Relaxed structures: ScS

In ScS, every Sc atom was replaced by Y or La. Each began in the structure of ScS, and the atoms and the lattice relaxed within its symmetry.

YS (Fm-3m), held on the lattice of ScS, relaxed in PBEsol (GPAW):
{"group": "Fm-3m", "cell": {"a": 5.145}, "sites": [["S", "4a", 0, 0, 0], ["Y", "4b", 0, 0, 0.5]]}
